Crystal record: Y2SnN2 (I4/mmm)

Y2SnN2 was modelled from Y2PtN2 (I4/mmm) by replacing Pt by Sn.

How was it computed?
Our DFT code relaxed the cell in PBEsol, with our DFT code's soft PAW datasets, plane waves to 420 eV, Gaussian smearing of 0.1 eV. A copy was also relaxed with the machine-learned potential MACE-MPA-0.

Computing times, on virtual CPUs of a shared AMD EPYC server
Method | k-points | One run
PBEsol (our DFT code) | 11×11×11 | 27 s on 1 CPU
r2SCAN (our DFT code) | 11×11×11 | 40 s on 1 CPU
OFR2 (VASP) | 11×11×11 | not given
HSE06 (our DFT code) | 9×9×9 | 49 s on 6 CPUs
HISS+SOC (our DFT code) | 9×9×9 | 1.9 min on 16 CPUs
MACE-MPA-0 | n/a | under 1 s on 1 CPU
One run is the wall time to compute the 5-atom cell from scratch, at fixed geometry with those k-points, plus any analysis of its bands, orbitals and charges, which differs between methods.

The plasma energy is the unscreened one, from the bands' slopes on the Fermi surface, which was sampled on a fine grid of its own, and not on the k-mesh. It is not the plasmon's energy, which is shifted by transitions between bands. Among metals that have been measured, Drude fits to optical data mostly come within 10% of such values for simple and noble metals. They are up to about 40% lower for transition metals and their compounds, and lower still for strongly correlated ones. The mean over directions is a root mean square, and can be far from the value in any one direction: here the values in the basal plane and along c differ by a factor of up to 3.0. The resistivity is only the part that phonons cause in a perfect, ordered crystal, by the Boltzmann equation with harmonic phonons and no thermal expansion. In tests, half of 74 compounds measured 1.1 to 2 times r2SCAN's value, or 1.2 to 2.1 times PBEsol's, in part from their defects. A quarter measured more, carbides often several times as much, and a few about a third less than was computed. The mean over directions is the inverse of the mean conductivity, and is near a polycrystal's value.

Where are the atoms?
The crystal is tetragonal, I4/mmm (No. 139), with a = 3.410 Å, c = 14.476 Å. Its sites are N 4e (0, 0, 0.1754); Y 4e (0, 0, 0.3329); Sn 2a (0, 0, 0).

What is known of its stability?
At 0 K, PBEsol finds no imaginary vibration in a supercell of 320 atoms, though r2SCAN in our DFT code finds an imaginary vibration in a supercell of 320 atoms, which may only come from too few k-points.

What does the calculation predict?
Method | Formation energy (eV/atom) | Volume per atom (Å³) | Resistivity from phonons at 300 K (mean over directions), in μΩ cm | Drude plasma energy (mean over directions), in eV
PBEsol | −1.318 | 16.83 | 17.0 | 4.25
MACE-MPA-0 | −1.166 | 18.45 | n/a | n/a

It has no band gap in PBEsol, and the states at the Fermi level are mainly Y d and Sn p. It has none in HSE06 or HISS+SOC either.